Orthorhombic ZrNb2WSe8 from first principles

ZrNb2WSe8 was built from TaNb2WSe8 (Pmm2; itself made from WSe2 by substitution) by replacing Ta by V, then replacing V by Zr.

We optimised the atoms and lattice with plane-wave r2SCAN+D3(BJ) in our DFT code, keeping the symmetry. We then ran the hybrid HSE06+D3(BJ) (our DFT code) and LDA (VASP) on the result. For comparison we relaxed it with rVV10 (our DFT code).

Computing times, on virtual CPUs of a shared AMD EPYC server
Method | k-points | One run
r2SCAN+D3(BJ) (our DFT code) | 9×3×5 | 2.2 min on 1 CPU
r2SCAN+D3(BJ) (VASP) | 9×3×5 | not given
rVV10 (our DFT code) | 9×3×5 | 1.8 min on 1 CPU
LDA (VASP) | 9×3×5 | not given
r2SCAN+rVV10 (our DFT code) | 9×3×5 | 95 s on 1 CPU
HSE06+D3(BJ) (our DFT code) | 9×3×5 | 84 s on 8 CPUs
One run is the wall time to compute the 12-atom cell from scratch, at fixed geometry with those k-points, plus any analysis of its bands, orbitals and charges, which differs between methods.

HSE06+D3(BJ) tends to make a metal's bands too wide and its moments too large, so a GGA is often nearer to measurement. The density of states is a broadened average over interpolated bands, and can be 20% or more from the value at the Fermi level itself.

Property | r2SCAN+D3(BJ) | HSE06+D3(BJ) | rVV10 | LDA
Formation energy (eV/atom) | −0.948 | n/a | −0.763 | n/a
Volume per atom (Å³) | 22.51 | n/a | 23.27 | n/a
Density of states within 0.4 eV of E_F (states/eV per atom) | 0.53 | 0.41 | 0.60 | 0.59

It has no band gap in r2SCAN+D3(BJ), and the states at the Fermi level are mainly Nb d and Se p. It has none in HSE06+D3(BJ) either.

The crystal is orthorhombic (Pmm2). Its primitive cell in extended XYZ format, in Å:
12
Lattice="3.4718 0 0 0 12.926 0 0 0 6.02" pbc="T T T"
Se 0 8.059 4.04
Se 1.736 1.669 4.97
Se 0 4.867 4.04
Se 1.736 11.257 4.97
Se 1.736 8.119 0.966
Se 0 1.733 2.061
Se 1.736 4.807 0.966
Se 0 11.193 2.061
Nb 0 0 3.993
Nb 0 6.463 1.947
Zr 1.736 0 1.046
W 1.736 6.463 5.057